Relaxed structures: ScVO3

One point defect at a time was put into ScVO3: O vacancy (site 2 of 2); V vacancy; F interstitial. The perfect cell has 40 atoms. Its lattice was held, and the atoms relaxed.

A neutral O vacancy (site 2 of 2) in ScVO3 (Pnma), 40-atom cell, spin-polarized, relaxed in r2SCAN:
39
Lattice="-5.4588 0 -5.0405 5.4588 0 -5.0405 0 -7.4004 0" pbc="T T T"
O 0.358 -1.84 -9.369
O -1.023 -6.849 -8.512
O -0.996 -4.168 -8.48
Sc 0.398 -5.541 -7.707
V -2.728 -7.386 -7.539
V 2.67 -3.674 -7.508
Sc -0.407 -1.908 -7.441
O -3.084 -5.548 -6.832
O 2.357 -5.545 -6.836
O 1.012 -0.614 -6.631
O -1.645 -3.213 -5.991
O 3.697 -3.156 -5.957
O -1.732 -0.538 -5.963
O 3.745 -0.49 -5.988
O -0.308 -5.563 -5.754
Sc -3.115 -1.881 -5.166
V 0.06 -3.714 -5.092
Sc 2.353 -1.774 -5.12
V 0.003 -0.022 -5.06
V -5.451 -7.391 -5.042
V 5.449 -3.679 -5.047
Sc 3.121 -5.566 -4.926
Sc -2.305 -5.519 -4.877
O 0.331 -1.882 -4.362
O -3.733 -6.85 -4.1
O 1.745 -6.916 -4.124
O -3.731 -4.182 -4.106
O 1.68 -4.222 -4.106
O -0.994 -6.905 -3.46
O -1.039 -4.243 -3.447
O -2.391 -1.849 -3.239
O 3.077 -1.847 -3.197
Sc 0.356 -5.546 -2.642
V 2.728 -3.71 -2.526
V -2.734 -0.009 -2.529
Sc -0.403 -1.858 -2.421
O 1.009 -3.177 -1.59
O 0.995 -0.52 -1.589
O -0.364 -5.529 -0.707

A neutral O vacancy (site 2 of 2) in ScVO3 (Pnma), 40-atom cell, spin-polarized, relaxed in PBEsol:
39
Lattice="-5.3898 0 -4.9859 5.3898 0 -4.9859 0 -7.3969 0" pbc="T T T"
O 0.335 -1.828 -9.272
O -1.068 -6.824 -8.436
O -0.995 -4.134 -8.35
Sc 0.393 -5.53 -7.621
V -2.684 -7.383 -7.467
V -2.695 -3.702 -7.472
V 2.641 -3.685 -7.428
Sc -0.399 -1.953 -7.349
O 2.339 -5.555 -6.777
O -3.036 -5.542 -6.76
O 1.041 -0.628 -6.568
O -1.642 -3.229 -5.888
O 3.687 -3.182 -5.886
O -1.653 -0.551 -5.915
O 3.748 -0.506 -5.934
O -0.307 -5.563 -5.69
Sc -3.093 -1.871 -5.121
Sc 2.32 -1.797 -5.07
V 0.06 -3.715 -5.022
V 5.372 -3.675 -4.99
V 0.003 -0.023 -5.01
Sc 3.088 -5.548 -4.873
Sc -2.271 -5.492 -4.82
O 0.333 -1.874 -4.308
O 1.673 -6.906 -4.088
O -3.729 -6.848 -4.072
O 1.678 -4.208 -4.066
O -3.741 -4.174 -4.043
O -1.038 -6.88 -3.436
O -1.028 -4.216 -3.398
O -2.375 -1.858 -3.196
O 3.034 -1.846 -3.153
Sc 0.374 -5.551 -2.623
V -2.707 -0.016 -2.505
Sc -0.402 -1.866 -2.391
O 1.031 -3.172 -1.574
O 1.028 -0.512 -1.587
O -0.346 -5.525 -0.702
V 0.004 -7.385 -0.006

A neutral V vacancy in ScVO3 (Pnma), 40-atom cell, spin-polarized, relaxed in r2SCAN:
39
Lattice="-5.4588 0 -5.0405 5.4588 0 -5.0405 0 -7.4004 0" pbc="T T T"
O 0.354 -2.026 -9.337
O -1.024 -4.279 -8.516
O -1.187 -6.904 -8.409
Sc 0.382 -5.716 -7.777
Sc -0.372 -1.843 -7.491
O 2.388 -5.565 -6.86
O -3.073 -5.542 -6.861
O 0.972 -0.443 -6.755
O 1.085 -3.119 -6.589
O -1.692 -3.19 -5.986
O 3.824 -3.062 -6.009
O -1.678 -0.473 -5.962
O 3.57 -0.432 -5.997
O -0.32 -5.577 -5.773
Sc 2.322 -1.864 -5.14
Sc -3.255 -1.644 -5.13
Sc 3.255 -5.757 -4.951
V 0 -3.7 -5.041
V 0 0 -5.041
Sc -2.322 -5.536 -4.941
O 0.32 -1.823 -4.308
O -3.57 -6.968 -4.084
O 1.678 -6.928 -4.119
O -3.824 -4.339 -4.072
O 1.692 -4.21 -4.096
O -1.085 -4.281 -3.492
O -0.972 -6.957 -3.326
O 3.073 -1.858 -3.22
O -2.388 -1.836 -3.221
Sc 0.372 -5.558 -2.59
V -2.729 -3.7 -2.52
V 2.729 -3.7 -2.52
V -2.729 0 -2.52
V 2.729 0 -2.52
Sc -0.382 -1.684 -2.304
O 1.187 -0.497 -1.672
O 1.024 -3.121 -1.565
O -0.354 -5.375 -0.744
V 0 -3.7 0

A neutral V vacancy in ScVO3 (Pnma), 40-atom cell, spin-polarized, relaxed in PBEsol:
39
Lattice="-5.3898 0 -4.9859 5.3898 0 -4.9859 0 -7.3969 0" pbc="T T T"
O 0.301 -2.015 -9.203
O -1.063 -4.312 -8.449
O -1.088 -6.945 -8.315
Sc 0.393 -5.709 -7.72
Sc -0.404 -1.802 -7.373
O 2.4 -5.56 -6.807
O -3.003 -5.541 -6.792
O 0.998 -0.455 -6.603
O 1.091 -3.127 -6.506
O -1.616 -3.185 -5.964
O 3.79 -3.069 -5.958
O -1.658 -0.456 -5.896
O 3.595 -0.428 -5.895
O -0.29 -5.549 -5.694
Sc 2.305 -1.827 -5.11
Sc -3.314 -1.55 -5.072
V 0 -3.698 -4.986
V 0 0 -4.986
Sc 3.314 -5.847 -4.9
Sc -2.305 -5.57 -4.862
O 0.29 -1.848 -4.278
O -3.595 -6.969 -4.077
O 1.658 -6.94 -4.076
O -3.79 -4.328 -4.014
O 1.616 -4.212 -4.008
O -1.091 -4.269 -3.466
O -0.998 -6.942 -3.368
O 3.003 -1.856 -3.179
O -2.4 -1.837 -3.165
Sc 0.404 -5.595 -2.599
V -2.695 -3.698 -2.493
V 2.695 -3.698 -2.493
V -2.695 0 -2.493
V 2.695 0 -2.493
Sc -0.393 -1.688 -2.252
O 1.088 -0.451 -1.657
O 1.063 -3.085 -1.523
O -0.301 -5.382 -0.769
V 0 -3.698 0

A neutral F interstitial in ScVO3 (Pnma), 40-atom cell, spin-polarized, relaxed in r2SCAN:
41
Lattice="-5.4588 0 -5.0405 5.4588 0 -5.0405 0 -7.4004 0" pbc="T T T"
V -0.015 -0.064 -9.988
O 0.325 -1.821 -9.287
O -1.026 -6.824 -8.481
O -1.048 -4.123 -8.432
Sc 0.342 -5.465 -7.634
V 2.696 -0.113 -7.498
Sc -0.451 -2.002 -7.38
O -3.153 -5.534 -6.924
O 2.355 -5.697 -6.835
O 0.994 -3.323 -6.669
O 1.016 -0.643 -6.579
O 3.974 -3.212 -6.16
O -4.135 -2.882 -6.241
O -1.614 -3.161 -5.982
O -1.726 -0.45 -6.022
O 3.722 -0.541 -5.915
O -0.346 -5.65 -5.721
Sc 2.352 -2.018 -5.175
Sc -3.01 -1.739 -5.054
V 0.017 -0.055 -5.07
Sc -2.434 -5.676 -5.017
V -5.413 -3.647 -5.008
Sc 3.153 -5.611 -4.937
V 0.027 -3.817 -4.939
O 2.086 -3.991 -4.508
O 0.371 -1.882 -4.346
O -3.676 -7.08 -4.116
O 1.63 -6.81 -4.083
O -3.909 -4.397 -4.032
O -1.396 -4.592 -3.667
O -1.033 -7.188 -3.45
O 3.039 -1.777 -3.246
O -2.373 -1.959 -3.147
F 0.533 -3.893 -2.931
V 2.715 -7.374 -2.572
Sc 0.23 -5.881 -2.525
V -2.716 -3.834 -2.538
V 2.59 -3.655 -2.546
Sc -0.334 -1.824 -2.403
O 0.927 -0.372 -1.616
O -0.342 -5.582 -0.637

A neutral F interstitial in ScVO3 (Pnma), 40-atom cell, spin-polarized, relaxed in PBEsol:
41
Lattice="-5.3898 0 -4.9859 5.3898 0 -4.9859 0 -7.3969 0" pbc="T T T"
V 0.03 -3.629 -9.913
V -0.011 -0.062 -9.903
O 0.305 -1.845 -9.171
O -1.041 -6.833 -8.387
O -1.064 -4.137 -8.334
Sc 0.356 -5.487 -7.576
V 2.674 -0.108 -7.409
Sc -0.456 -1.974 -7.272
O -3.109 -5.5 -6.885
O 2.355 -5.68 -6.755
O 0.983 -3.334 -6.607
O 1.039 -0.658 -6.521
O -4.076 -2.861 -6.166
O 3.939 -3.264 -6.093
O -1.597 -3.155 -5.917
O -1.682 -0.437 -5.946
O 3.733 -0.583 -5.844
O -0.329 -5.63 -5.674
Sc 2.306 -2.028 -5.155
Sc -2.4 -5.691 -4.985
Sc -2.976 -1.723 -4.98
V 0.015 -0.058 -5.001
V 0.023 -3.818 -4.908
Sc 3.13 -5.575 -4.842
O 2.036 -3.969 -4.453
O 0.333 -1.888 -4.32
O -3.669 -7.065 -4.075
O 1.59 -6.793 -4.065
O -3.847 -4.394 -4.004
O -1.368 -4.612 -3.642
O -1.05 -7.195 -3.395
O 2.984 -1.786 -3.205
O -2.362 -1.991 -3.087
F 0.507 -3.858 -2.881
V 2.677 -7.37 -2.548
Sc 0.219 -5.858 -2.517
V -2.681 -3.839 -2.507
V 2.557 -3.635 -2.511
Sc -0.325 -1.836 -2.349
O 0.96 -0.362 -1.62
O -0.309 -5.568 -0.605
